Relaxed structures: PbTiO3

In PbTiO3, a fraction x of the Pb atoms was replaced by Sn. Every composition used one cell of 10 atoms with 2 of these sites, and the atoms and the lattice relaxed.

PbTiO3 (P4mm), relaxed in SCAN (VASP):
{"group": "P4mm", "cell": {"a": 3.872, "c": 4.297}, "sites": [["O", "1a", 0, 0, 0.8797], ["O", "2c", 0, 0.5, 0.3789], ["Pb", "1b", 0.5, 0.5, 0.0121], ["Ti", "1a", 0, 0, 0.4693]]}

SnPbTi2O6 (I4mm), relaxed in PBEsol (our DFT code) (doubtful: two programs disagree under PBEsol):
{"group": "I4mm", "cell": {"a": 5.39, "c": 8.953}, "sites": [["O", "4b", 0, 0.5, 0.4333], ["O", "8c", 0.2465, 0.2465, 0.1838], ["Pb", "2a", 0, 0, 0.5084], ["Sn", "2a", 0, 0, 0.029], ["Ti", "4b", 0, 0.5, 0.2398]]}

SnPbTi2O6 (I4mm), relaxed in SCAN (VASP):
{"group": "I4mm", "cell": {"a": 5.41, "c": 8.999}, "sites": [["O", "4b", 0, 0.5, 0.4326], ["O", "8c", 0.246, 0.246, 0.1835], ["Pb", "2a", 0, 0, 0.5092], ["Sn", "2a", 0, 0, 0.0308], ["Ti", "4b", 0, 0.5, 0.2399]]}
